Relaxed structures: Pb2ZnSeTe2

Hydrostatic pressure was applied to Pb2ZnSeTe2. The atoms and the lattice relaxed at each pressure.

Pb2ZnSeTe2 (P3m1), unstable to distortion according to a learned potential, relaxed in r2SCAN (VASP):
{"group": "P3m1", "cell": {"a": 4.344, "c": 11.484}, "sites": [["Pb", "1b", "1/3", "2/3", 0.4608], ["Pb", "1c", "2/3", "1/3", 0.8297], ["Se", "1c", "2/3", "1/3", 0.3331], ["Te", "1a", 0, 0, 0.6788], ["Te", "1b", "1/3", "2/3", 0.0609], ["Zn", "1a", 0, 0, 0.1367]]}

Pb2ZnSeTe2 (P3m1), unstable to distortion according to a learned potential, relaxed in LDA (VASP):
{"group": "P3m1", "cell": {"a": 4.245, "c": 10.589}, "sites": [["Pb", "1b", "1/3", "2/3", 0.4671], ["Pb", "1c", "2/3", "1/3", 0.8412], ["Se", "1c", "2/3", "1/3", 0.3131], ["Te", "1a", 0, 0, 0.6666], ["Te", "1b", "1/3", "2/3", 0.0492], ["Zn", "1a", 0, 0, 0.1628]]}

Pb2ZnSeTe2 (P3m1), at 1.5 GPa, relaxed in r2SCAN (VASP):
{"group": "P3m1", "cell": {"a": 4.3, "c": 10.965}, "sites": [["Pb", "1b", "1/3", "2/3", 0.4638], ["Pb", "1c", "2/3", "1/3", 0.8356], ["Se", "1c", "2/3", "1/3", 0.3236], ["Te", "1a", 0, 0, 0.673], ["Te", "1b", "1/3", "2/3", 0.0546], ["Zn", "1a", 0, 0, 0.1494]]}

Pb2ZnSeTe2 (P3m1), at 1.5 GPa, relaxed in LDA (VASP):
{"group": "P3m1", "cell": {"a": 4.201, "c": 10.45}, "sites": [["Pb", "1b", "1/3", "2/3", 0.4695], ["Pb", "1c", "2/3", "1/3", 0.8448], ["Se", "1c", "2/3", "1/3", 0.3068], ["Te", "1a", 0, 0, 0.6628], ["Te", "1b", "1/3", "2/3", 0.0446], ["Zn", "1a", 0, 0, 0.1714]]}

Pb2ZnSeTe2 (P3m1), at 3 GPa, relaxed in r2SCAN (VASP):
{"group": "P3m1", "cell": {"a": 4.257, "c": 10.689}, "sites": [["Pb", "1b", "1/3", "2/3", 0.4668], ["Pb", "1c", "2/3", "1/3", 0.8403], ["Se", "1c", "2/3", "1/3", 0.3158], ["Te", "1a", 0, 0, 0.6681], ["Te", "1b", "1/3", "2/3", 0.049], ["Zn", "1a", 0, 0, 0.1601]]}

Pb2ZnSeTe2 (P3m1), at 6 GPa, relaxed in r2SCAN (VASP):
{"group": "P3m1", "cell": {"a": 4.181, "c": 10.47}, "sites": [["Pb", "1b", "1/3", "2/3", 0.4707], ["Pb", "1c", "2/3", "1/3", 0.8455], ["Se", "1c", "2/3", "1/3", 0.3064], ["Te", "1a", 0, 0, 0.6621], ["Te", "1b", "1/3", "2/3", 0.0421], ["Zn", "1a", 0, 0, 0.1732]]}

Pb2ZnSeTe2 (P3m1), at 6 GPa, relaxed in LDA (VASP):
{"group": "P3m1", "cell": {"a": 4.09, "c": 10.305}, "sites": [["Pb", "1b", "1/3", "2/3", 0.4712], ["Pb", "1c", "2/3", "1/3", 0.8481], ["Se", "1c", "2/3", "1/3", 0.3009], ["Te", "1a", 0, 0, 0.6596], ["Te", "1b", "1/3", "2/3", 0.0411], ["Zn", "1a", 0, 0, 0.1792]]}
